Relaxed structures: TiMoN2

The Ti and Mo atoms of TiMoN2 were arranged in different patterns on the sites that they share. All patterns used one cell of 16 atoms with 8 of these sites, and the atoms and the lattice relaxed.

TiMoN2 (Cc), relaxed in PBEsol (Quantum ESPRESSO):
{"group": "Cc", "cell": {"a": 5.65, "b": 9.859, "c": 5.532, "beta": 90.17}, "sites": [["Mo", "4a", 0.257, 0.2453, 0.0095], ["Mo", "4a", 0.4975, 0.0053, 0.0092], ["N", "4a", 0.0002, 0.1654, 0.2584], ["N", "4a", 0.0035, 0.3334, 0.7665], ["N", "4a", 0.2462, 0.0833, 0.753], ["N", "4a", 0.2503, 0.4157, 0.2587], ["Ti", "4a", 0.2471, 0.2512, 0.5094], ["Ti", "4a", 0.4982, 0.4996, 0.5083]]}

TiMoN2 (Cc), relaxed in PBE (VASP):
{"group": "Cc", "cell": {"a": 5.723, "b": 9.981, "c": 5.563, "beta": 90.2}, "sites": [["Mo", "4a", 0.2606, 0.2431, 0.0095], ["Mo", "4a", 0.4965, 0.0081, 0.0092], ["N", "4a", 0.0001, 0.1656, 0.2578], ["N", "4a", 0.0047, 0.3336, 0.7698], ["N", "4a", 0.246, 0.083, 0.752], ["N", "4a", 0.2495, 0.4157, 0.257], ["Ti", "4a", 0.2452, 0.252, 0.5095], ["Ti", "4a", 0.4973, 0.4993, 0.5082]]}

TiMoN2 (P-3m1), P-3m1 order with 62% unlike pairs, relaxed in PBEsol (Quantum ESPRESSO):
{"group": "P-3m1", "cell": {"a": 5.66, "c": 5.54}, "sites": [["Mo", "1b", 0, 0, 0.5], ["Mo", "3e", 0, 0.5, 0], ["N", "2d", "1/3", "2/3", 0.7415], ["N", "6i", 0.1675, 0.335, 0.2537], ["Ti", "1a", 0, 0, 0], ["Ti", "3f", 0, 0.5, 0.5]]}

TiMoN2 (P-3m1), P-3m1 order with 62% unlike pairs, relaxed in PBE (VASP):
{"group": "P-3m1", "cell": {"a": 5.722, "c": 5.583}, "sites": [["Mo", "1b", 0, 0, 0.5], ["Mo", "3e", 0, 0.5, 0], ["N", "2d", "1/3", "2/3", 0.742], ["N", "6i", 0.1675, 0.335, 0.2536], ["Ti", "1a", 0, 0, 0], ["Ti", "3f", 0, 0.5, 0.5]]}

TiMoN2 (Pmma), relaxed in PBEsol (Quantum ESPRESSO):
{"group": "Pmma", "cell": {"a": 5.541, "b": 2.846, "c": 4.881}, "sites": [["Mo", "2d", 0, 0.5, 0.5], ["N", "2e", 0.25, 0, 0.6687], ["N", "2f", 0.25, 0.5, 0.1642], ["Ti", "2a", 0, 0, 0]]}

TiMoN2 (Pmma), relaxed in PBE (VASP):
{"group": "Pmma", "cell": {"a": 5.584, "b": 2.878, "c": 4.934}, "sites": [["Mo", "2d", 0, 0.5, 0.5], ["N", "2e", 0.25, 0, 0.6677], ["N", "2f", 0.25, 0.5, 0.165], ["Ti", "2a", 0, 0, 0]]}

TiMoN2 (P-3m1), P-3m1 order with 25% unlike pairs, relaxed in PBEsol (Quantum ESPRESSO):
{"group": "P-3m1", "cell": {"a": 2.832, "c": 5.529}, "sites": [["Mo", "1b", 0, 0, 0.5], ["N", "2d", "1/3", "2/3", 0.2418], ["Ti", "1a", 0, 0, 0]]}

TiMoN2 (P-3m1), P-3m1 order with 25% unlike pairs, relaxed in PBE (VASP):
{"group": "P-3m1", "cell": {"a": 2.863, "c": 5.573}, "sites": [["Mo", "1b", 0, 0, 0.5], ["N", "2d", "1/3", "2/3", 0.2425], ["Ti", "1a", 0, 0, 0]]}
